Relaxed structures: InGa2P2As

Films of InGa2P2As with (010) faces were cut to different thicknesses. Each has the bulk's composition, and bare surfaces. Indices refer to the conventional cell of the ordered crystal (Cm). The in-plane lattice was held at the bulk's, and all atoms relaxed.

The (010) surface of InGa2P2As (Cm), 4.0 Å film, relaxed in r2SCAN (VASP):
12
Lattice="11.9982 0.0006 0 -0.0158 5.6832 0 0 0 14.9965" pbc="T T F"
As 7.861 1.556 6.148
P 0.144 1.56 6.348
P 3.977 1.781 6.368
In 10.012 2.621 7.161
Ga 5.966 2.652 7.193
Ga 2 2.618 7.262
Ga 7.991 5.46 7.734
In 4.005 5.462 7.836
Ga 11.958 5.494 7.803
P 6.135 4.402 8.649
P 9.968 4.623 8.629
As 1.854 4.398 8.848

The (010) surface of InGa2P2As (Cm), 4.0 Å film, relaxed in PBEsol (VASP):
12
Lattice="11.971 0 0 -0.016 5.6686 0 0 0 14.9965" pbc="T T F"
As 7.844 1.558 6.135
P 0.142 1.561 6.33
P 3.968 1.776 6.358
Ga 5.952 2.644 7.207
In 9.991 2.61 7.171
Ga 1.994 2.604 7.275
Ga 7.972 5.439 7.721
In 3.997 5.444 7.825
Ga 11.93 5.479 7.79
P 9.946 4.611 8.639
P 6.12 4.396 8.666
As 1.85 4.392 8.861

The (010) surface of InGa2P2As (Cm), 6.0 Å film, relaxed in r2SCAN (VASP):
18
Lattice="11.9982 0.0006 0 -0.0158 5.6832 0 0 0 16.993" pbc="T T F"
P 4.006 1.566 6.246
As 7.855 1.325 6.251
P 0.121 1.338 6.351
In 10.024 2.679 6.785
Ga 2.016 2.572 6.858
Ga 5.939 2.666 6.88
In 4.044 0.243 8.496
Ga 7.985 0.197 8.496
Ga 11.972 0.266 8.496
As 1.892 4.385 8.496
P 6.079 4.385 8.496
P 9.986 4.596 8.496
Ga 2.016 2.572 10.135
Ga 5.939 2.666 10.113
In 10.024 2.679 10.208
P 0.121 1.338 10.642
As 7.855 1.325 10.742
P 4.006 1.566 10.747

The (010) surface of InGa2P2As (Cm), 6.0 Å film, relaxed in PBEsol (VASP):
18
Lattice="11.971 0 0 -0.016 5.6686 0 0 0 16.993" pbc="T T F"
As 7.835 1.311 6.248
P 3.997 1.554 6.238
P 0.122 1.324 6.344
In 10.003 2.66 6.806
Ga 2.012 2.564 6.872
Ga 5.922 2.657 6.899
Ga 7.97 0.207 8.496
In 4.038 0.269 8.496
Ga 11.94 0.282 8.496
As 1.89 4.39 8.496
P 6.062 4.389 8.496
P 9.965 4.585 8.496
Ga 2.012 2.564 10.121
Ga 5.922 2.657 10.094
In 10.003 2.66 10.187
P 0.122 1.324 10.649
As 7.835 1.311 10.745
P 3.997 1.554 10.755

The (010) surface of InGa2P2As (Cm), 8.0 Å film, relaxed in r2SCAN (VASP):
24
Lattice="11.9982 0.0006 0 -0.0158 5.6832 0 0 0 18.9895" pbc="T T F"
As 7.844 1.322 6.207
P 4 1.584 6.241
P 0.138 1.326 6.345
In 10.025 2.594 6.882
Ga 2.014 2.543 6.957
Ga 5.942 2.614 6.978
Ga 7.979 0.079 8.341
In 4.04 0.169 8.374
Ga 11.979 0.166 8.396
P 9.99 4.534 8.491
As 1.893 4.324 8.578
P 6.074 4.324 8.558
P 0.083 1.482 10.431
As 7.9 1.483 10.411
P 3.999 1.692 10.499
Ga 1.972 2.92 10.649
Ga 5.972 3.007 10.594
In 10.031 3.011 10.616
Ga 8.005 5.385 12.033
Ga 11.933 5.456 12.011
In 4.018 5.436 12.107
P 6.129 4.168 12.645
P 9.991 4.426 12.749
As 1.837 4.163 12.782

The (010) surface of InGa2P2As (Cm), 8.0 Å film, relaxed in PBEsol (VASP):
24
Lattice="11.971 0 0 -0.016 5.6686 0 0 0 18.9895" pbc="T T F"
As 7.825 1.317 6.203
P 3.988 1.571 6.238
P 0.136 1.315 6.339
In 10.004 2.574 6.917
Ga 2.007 2.528 6.982
Ga 5.923 2.601 7.002
Ga 7.964 0.079 8.336
In 4.033 0.18 8.379
Ga 11.953 0.175 8.399
P 9.97 4.527 8.498
As 1.891 4.32 8.592
P 6.059 4.322 8.567
P 0.081 1.487 10.422
As 7.884 1.485 10.397
P 3.993 1.692 10.491
Ga 5.959 3.009 10.591
In 10.011 3.014 10.611
Ga 1.97 2.914 10.653
Ga 7.984 5.362 12.008
Ga 11.9 5.435 11.987
In 4.01 5.408 12.072
P 6.114 4.15 12.65
As 1.832 4.152 12.786
P 9.966 4.406 12.752
